CdAl2B6 (P6/mmm)

CdAl2B6 was built from MgAl2B6 (P6/mmm) by replacing Mg by Cd.

Method
We optimised the atoms and lattice with plane-wave r2SCAN in our DFT code, keeping the symmetry. For comparison we relaxed it with the hybrid HSE06 (our DFT code), PBEsol (our DFT code) and the machine-learned potential PET-OMAD-S.

Computing times, on virtual CPUs of a shared AMD EPYC server
Method | k-points | One run
r2SCAN (our DFT code) | 7×7×10 | 27 s on 1 CPU
r2SCAN (VASP) | 7×7×10 | not given
PBEsol (our DFT code) | 7×7×10 | 13 s on 1 CPU
SCAN (VASP) | 7×7×10 | not given
HSE06 (our DFT code) | 7×7×10 | 38 s on 4 CPUs
PET-OMAD-S | n/a | under 1 s on 1 CPU
One run is the wall time to compute the 9-atom cell from scratch, at fixed geometry with those k-points, plus any analysis of its bands, orbitals and charges, which differs between methods.

r2SCAN: This metal's shear constants change too much with the k-mesh or smearing to give. HSE06 tends to make a metal's bands too wide and its moments too large, so a GGA is often nearer to measurement. The density of states is a broadened average over interpolated bands, and can be 20% or more from the value at the Fermi level itself.

Structure
The crystal is hexagonal (P6/mmm). Its primitive cell in POSCAR format:
CdAl2B6
1.0
5.3301 0 0
-2.665 4.616 0
0 0 3.4286
B Cd Al
6 1 2
Direct
0.3401 0 0.5
0.6599 0 0.5
0.3401 0.3401 0.5
0.6599 0.6599 0.5
0 0.3401 0.5
0 0.6599 0.5
0 0 0
0.3333 0.6667 0
0.6667 0.3333 0

Stability
At 0 K, PBEsol finds no imaginary vibration at the zone centre. In r2SCAN it is unstable against its elements.

Properties
Formation energy (eV/atom): r2SCAN gives 0.209, HSE06 gives 0.204, PBEsol gives 0.178, PET-OMAD-S gives 0.219
Volume per atom (Å³): r2SCAN gives 9.37, HSE06 gives 9.33, PBEsol gives 9.29, PET-OMAD-S gives 9.37
Bulk modulus (GPa): r2SCAN gives 182, HSE06 gives 185, PBEsol gives 183, PET-OMAD-S gives 186
Density of states at E_F (states/eV per atom): r2SCAN gives 0.09, HSE06 gives 0.08, PBEsol gives 0.10
Highest phonon at Γ (cm⁻¹): HSE06 gives 955, PBEsol gives 919, PET-OMAD-S gives 941

It has no band gap in r2SCAN. It has none in HSE06 either.